Crystal record: Mg2HgO3 (P-3m1)

This crystal was built from Mg2ZnO3 (P-3m1; itself made from MgO by substitution) by replacing Zn by Hg.

The geometry is from PBEsol (VASP, 520 eV cutoff) under symmetry constraints. Single-point runs followed with the hybrid HSE06@PBE (GPAW) and mBJ (VASP). Values from the machine-learned potential MACE-MPA-0 follow a separate relaxation.

Computing times, on virtual CPUs of a shared server
Method | k-points | One run
PBEsol (VASP) | 14×14×5 | not given
mBJ (VASP) | 14×14×5 | not given
HSE06@PBE (GPAW) | 8×8×3 | 9 min on 6 CPUs
MACE-MPA-0 | n/a | under 1 s on 1 CPU
One run is the wall time to compute the 6-atom cell from scratch, at fixed geometry with those k-points, plus any analysis of its bands, orbitals and charges, which differs between methods.

A machine-learned potential finds that this structure, once disturbed, distorts and gains at least 104 meV per atom. The HSE06@PBE k-mesh misses a band edge, which was reached by a step of 0.12 eV along the PBEsol bands. Spin-orbit coupling is left out of the properties listed below, though the crystal holds Hg.

The crystal is trigonal (P-3m1). Its primitive cell in POSCAR format:
Mg2HgO3
1.0
0 -1.5478 -2.6808
0 -1.5478 2.6808
-7.9137 0 0
O Mg Hg
3 2 1
Direct
0 0 0.5
0.6667 0.3333 0.7922
0.3333 0.6667 0.2078
0.6667 0.3333 0.3478
0.3333 0.6667 0.6522
0 0 0

Mg has 6 O at 2.10 to 2.16 Å; Hg has 6 O at 2.43 Å.

At 0 K, MACE-MPA-0 finds it unstable against strain.

Property | Method and value
Band gap (eV) | PBEsol gives 0.75, HSE06@PBE gives 2.04, mBJ gives 1.82
Formation energy (eV/atom) | PBEsol gives −1.890, MACE-MPA-0 gives −1.905
Volume per atom (Å³) | PBEsol gives 10.95, MACE-MPA-0 gives 11.32
Harmonic-mean electron mass (m_e) | PBEsol gives 0.209, mBJ gives 0.396
Harmonic-mean hole mass (m_e) | mBJ gives 1.24

In PBEsol the gap is indirect; the valence edge is mainly O p; the conduction edge is mainly O p, Hg s and O s.